Crystal record: Ni3CdGe4S8 (Pm)

Ni3CdGe4S8 was built from Mg3CdZn4O8 (Pm; itself made from MgZnO2 by substitution) by replacing Zn by Ge, then replacing Mg by Ni, then replacing O by S.

Method
PBE: plane-wave DFT, gave the structure

Computing times, on virtual CPUs of a shared Intel Xeon (Granite Rapids) server
Method | k-points | One run
PBE | 3×8×3 | 2 min on 8 CPUs
r2SCAN | 3×8×3 | 22 min on 2 CPUs
One run is the wall time to compute the 16-atom cell from scratch, at fixed geometry with those k-points, plus any analysis of its bands, orbitals and charges, which differs between methods.

An atom moved by 1.8 Å as the cell relaxed, so its bonds may not be those that it was built with. The density of states is a broadened average over interpolated bands, and can be 20% or more from the value at the Fermi level itself. The formation energy's elemental references include the S8 molecule. The spins were started parallel, and another order may lie lower.

Structure
The crystal is monoclinic (Pm). Its primitive cell in POSCAR format:
Ni3CdGe4S8
1.0
9.124 0 -0.1649
0 -3.6393 0
-0.637 0 -10.7691
S Ni Ge Cd
8 3 4 1
Direct
0.5025 0.5 0.7853
0.9055 0.5 0.7112
0.7413 0 0.5134
0.0985 0 0.4222
0.8423 0.5 0.2401
0.2355 0.5 0.1674
0.1853 0 0.7097
0.8185 0 0.944
0.7354 0.5 0.8523
0.9715 0 0.5932
0.0757 0.5 0.3163
0.1185 0.5 0.8506
0.4483 0 0.642
0.6457 0.5 0.3885
0.7113 0 0.1296
0.4201 0 0.1898

Properties
Property | PBE
Formation energy (eV/atom) | −0.196
Spin moment per atom (μB) | 0.07
Volume per atom (Å³) | 22.37
Density of states within 0.4 eV of E_F (states/eV per atom) | 0.54

It has no band gap in PBE, and the states at the Fermi level are mainly Ni d and S p.